Relaxed structures: GeSiO4

Films of GeSiO4 with (001) faces were cut to different thicknesses. Each has the bulk's composition, and bare surfaces. Indices refer to the conventional cell of the ordered crystal (P21/c). On the tetragonal axes of the simpler crystal in which Si and Ge aren't told apart, (001) is of the type {101}. The in-plane lattice was held at the bulk's, and all atoms relaxed.

The (001) surface of GeSiO4 (P21/c), 9.3 Å film, relaxed in PBEsol (VASP):
24
Lattice="5.12 0 0 0 4.3178 0 0 0 21.5593" pbc="T T F"
O 3.127 0.715 6.426
O 0.683 1.438 6.382
Ge 4.32 1.796 7.242
Si 1.738 0.482 7.264
O 0.674 3.61 7.804
O 3.216 2.96 8.04
O 1.984 0.964 8.87
O 4.504 1.235 8.974
Si 3.142 2.167 9.62
Ge 0.563 4.211 9.583
O 1.732 2.965 10.293
O 4.23 3.363 10.406
O 3.064 1.204 11.153
O 0.442 0.806 11.266
Si 4.152 0.008 11.939
Ge 1.611 2.052 11.976
O 2.79 3.394 12.585
O 0.19 3.123 12.69
O 4.077 0.801 13.519
O 1.499 1.451 13.756
Si 0.435 2.641 14.295
Ge 2.974 3.955 14.318
O 4.167 2.874 15.133
O 1.491 3.597 15.178
